Relaxed structures: PtCu2

Films of PtCu2 were cut with (10-10) or (11-20) faces. Each has the bulk's composition, and bare surfaces. Indices refer to the conventional cell of the ordered crystal (P-3m1). On the cubic axes of the simpler crystal in which Cu and Pt aren't told apart, (10-10) is of the type {211} and (11-20) is of the type {110}. The in-plane lattice was held at the bulk's, and all atoms relaxed.

The (10-10) surface of PtCu2 (P-3m1), 11.6 Å film, relaxed in r2SCAN:
30
Lattice="2.6837 0 0 0 12.535 0 0 0 23.7865" pbc="T T F"
Pt 0 2.003 6.495
Cu 0 8.101 6.885
Cu 1.342 12.445 7.196
Cu 1.342 6.178 7.576
Pt 0 10.378 7.939
Cu 0 4.208 8.078
Pt 1.342 2.103 8.797
Cu 1.342 8.256 8.956
Cu 0 12.508 9.528
Cu 0 6.24 9.7
Pt 1.342 10.416 10.328
Cu 1.342 4.265 10.354
Pt 0 2.111 11.114
Cu 0 8.255 11.178
Cu 1.342 0 11.893
Cu 1.342 6.268 11.893
Cu 0 4.28 12.609
Pt 0 10.424 12.673
Cu 1.342 8.27 13.433
Pt 1.342 2.119 13.458
Cu 0 6.295 14.086
Cu 0 0.027 14.258
Cu 1.342 4.279 14.83
Pt 1.342 10.432 14.99
Cu 0 8.327 15.708
Pt 0 2.157 15.847
Cu 1.342 6.357 16.211
Cu 1.342 0.09 16.591
Cu 0 4.434 16.902
Pt 0 10.533 17.291

The (10-10) surface of PtCu2 (P-3m1), 11.6 Å film, relaxed in PBEsol:
30
Lattice="2.669 0 0 0 12.491 0 0 0 23.7865" pbc="T T F"
Pt 0 2 6.53
Cu 0 8.081 6.896
Cu 1.334 12.41 7.239
Cu 1.334 6.159 7.585
Pt 0 10.343 7.96
Cu 0 4.193 8.097
Pt 1.334 2.1 8.821
Cu 1.334 8.227 8.964
Cu 0 12.469 9.55
Cu 0 6.217 9.706
Pt 1.334 10.379 10.329
Cu 1.334 4.249 10.366
Pt 0 2.107 11.127
Cu 0 8.227 11.175
Cu 1.334 0 11.893
Cu 1.334 6.246 11.893
Cu 0 4.264 12.612
Pt 0 10.384 12.659
Cu 1.334 8.242 13.42
Pt 1.334 2.112 13.457
Cu 0 6.274 14.081
Cu 0 0.022 14.237
Cu 1.334 4.264 14.822
Pt 1.334 10.391 14.966
Cu 0 8.298 15.689
Pt 0 2.148 15.827
Cu 1.334 6.332 16.202
Cu 1.334 0.081 16.548
Cu 0 4.411 16.89
Pt 0 10.491 17.257

The (11-20) surface of PtCu2 (P-3m1), 8.0 Å film, relaxed in r2SCAN:
36
Lattice="12.535 0 0 0 4.6483 0 0 0 19.6724" pbc="T T F"
Pt 10.379 0.76 6.48
Cu 0 2.324 6.548
Pt 2.156 3.889 6.48
Cu 4.276 0.765 6.748
Cu 8.259 3.883 6.748
Cu 6.268 2.324 6.819
Cu 0 0 7.685
Cu 8.288 1.538 7.845
Pt 2.108 1.577 7.777
Cu 4.247 3.11 7.845
Pt 10.427 3.071 7.777
Cu 6.268 0 7.934
Pt 10.439 0.738 9.124
Pt 2.096 3.91 9.124
Cu 4.256 0.825 9.231
Cu 0 2.324 9.169
Cu 6.268 2.324 9.215
Cu 8.279 3.823 9.231
Cu 8.279 1.499 10.441
Cu 4.256 3.149 10.441
Cu 0 0 10.503
Cu 6.268 0 10.458
Pt 2.096 1.586 10.548
Pt 10.439 3.063 10.548
Cu 6.268 2.324 11.739
Cu 4.247 0.786 11.827
Cu 8.288 3.863 11.827
Pt 10.427 0.747 11.895
Pt 2.108 3.902 11.895
Cu 0 2.324 11.987
Cu 6.268 0 12.854
Cu 8.259 1.559 12.924
Cu 4.276 3.089 12.924
Cu 0 0 13.125
Pt 2.156 1.565 13.192
Pt 10.379 3.084 13.192

The (11-20) surface of PtCu2 (P-3m1), 8.0 Å film, relaxed in PBEsol:
36
Lattice="12.491 0 0 0 4.6228 0 0 0 19.6724" pbc="T T F"
Pt 10.348 0.758 6.502
Pt 2.144 3.865 6.502
Cu 0 2.311 6.573
Cu 4.257 0.758 6.755
Cu 6.246 2.311 6.822
Cu 8.234 3.865 6.755
Cu 0 0 7.716
Pt 2.102 1.566 7.79
Pt 10.389 3.057 7.79
Cu 6.246 0 7.937
Cu 8.259 1.532 7.855
Cu 4.232 3.091 7.855
Pt 10.398 0.738 9.133
Pt 2.093 3.884 9.133
Cu 4.24 0.816 9.232
Cu 0 2.311 9.178
Cu 6.246 2.311 9.218
Cu 8.251 3.807 9.232
Cu 8.251 1.496 10.44
Cu 4.24 3.127 10.44
Cu 0 0 10.495
Cu 6.246 0 10.455
Pt 2.093 1.573 10.539
Pt 10.398 3.05 10.539
Cu 6.246 2.311 11.735
Cu 4.232 0.779 11.818
Cu 8.259 3.844 11.818
Pt 10.389 0.746 11.883
Pt 2.102 3.877 11.883
Cu 0 2.311 11.956
Cu 6.246 0 12.85
Cu 8.234 1.553 12.918
Cu 4.257 3.069 12.918
Cu 0 0 13.1
Pt 2.144 1.554 13.17
Pt 10.348 3.069 13.17
